Relaxed structures: Bi2In2SeTe5

In a sheet of Bi2In2SeTe5, every Bi atom was replaced by Sc, Ga or As. Each began in the structure of Bi2In2SeTe5, and the atoms and the in-plane lattice relaxed within its symmetry.

A sheet of Sc2In2SeTe5, unstable to distortion according to a learned potential, relaxed in PBEsol:
10
Lattice="-7.3086 0 0 0 -4.0498 0 0 0 19.7681" pbc="T T F"
Te -5.12 0 6.342
Te -1.646 -2.025 6.361
In -6.544 -2.025 7.728
In -2.839 0 7.986
Te -6.978 0 9.861
Se -3.264 -2.025 9.969
Sc -4.584 0 11.604
Sc -1.087 -2.025 11.675
Te -5.889 -2.025 13.06
Te -2.249 0 13.214

A sheet of Ga2In2SeTe5, relaxed in PBEsol:
10
Lattice="-7.2333 0 0 0 -4.1824 0 0 0 19.6138" pbc="T T F"
Te -3.839 0 6.237
Te -0.306 -2.091 6.265
In -5.078 -2.091 7.698
In -1.486 0 7.829
Se -2.668 -2.091 9.448
Te -6.259 0 9.503
Ga -2.629 -2.091 11.798
Ga -6.24 0 12.04
Te -3.768 0 13.078
Te -0.277 -2.091 13.156
